Computed properties of BaInP (P4/nmm)

The starting structure is a calculated one from the Alexandria database (agm002378750).

We optimised the atoms and lattice with plane-wave r2SCAN in our DFT code, keeping the symmetry. For comparison we relaxed it with PBEsol (our DFT code) and the machine-learned potential PET-OMAD-S.

Computing times, on virtual CPUs of a shared AMD EPYC server
Method | k-points | One run
r2SCAN (our DFT code) | 9×9×4 | 50 s on 1 CPU
r2SCAN (VASP) | 9×9×4 | not given
PBEsol (our DFT code) | 9×9×4 | 41 s on 1 CPU
r2SCAN+SOC (our DFT code) | 9×9×4 | 67 s on 1 CPU
HSE06 (our DFT code) | 9×9×4 | 50 s on 6 CPUs
HSEsol+SOC (our DFT code) | 9×9×4 | 2.6 min on 16 CPUs
PET-OMAD-S | n/a | under 1 s on 1 CPU
One run is the wall time to compute the 6-atom cell from scratch, at fixed geometry with those k-points, plus any analysis of its bands, orbitals and charges, which differs between methods.

The formation energy's elemental references include orthorhombic P. The density of states is a broadened average over interpolated bands, and can be 20% or more from the value at the Fermi level itself.

The crystal is tetragonal (P4/nmm). Its primitive cell in POSCAR format:
BaInP
1.0
4.5952 0 0
0 4.5952 0
0 0 9.4906
P In Ba
2 2 2
Direct
0.5 0 0.8207
0 0.5 0.1793
0.5 0 0.5614
0 0.5 0.4386
0.5 0 0.1658
0 0.5 0.8342

Formation energy (eV/atom): r2SCAN gives −0.857, PBEsol gives −0.681, PET-OMAD-S gives −0.653
Volume per atom (Å³): r2SCAN gives 33.40, PBEsol gives 31.67, PET-OMAD-S gives 32.04
Bulk modulus (GPa): PBEsol gives 35, PET-OMAD-S gives 32
Density of states at E_F (states/eV per atom): r2SCAN gives 0.21, PBEsol gives 0.28
Shear modulus (GPa): PBEsol gives 18, PET-OMAD-S gives 18
Debye temperature from elasticity (K): PBEsol gives 199, PET-OMAD-S gives 201
Highest phonon at Γ (cm⁻¹): PBEsol gives 307, PET-OMAD-S gives 315

It has no band gap in r2SCAN, and the states at the Fermi level are mainly P p and In p. It has none in HSE06 or HSEsol+SOC either.

At 0 K, PBEsol finds no imaginary vibration at the zone centre.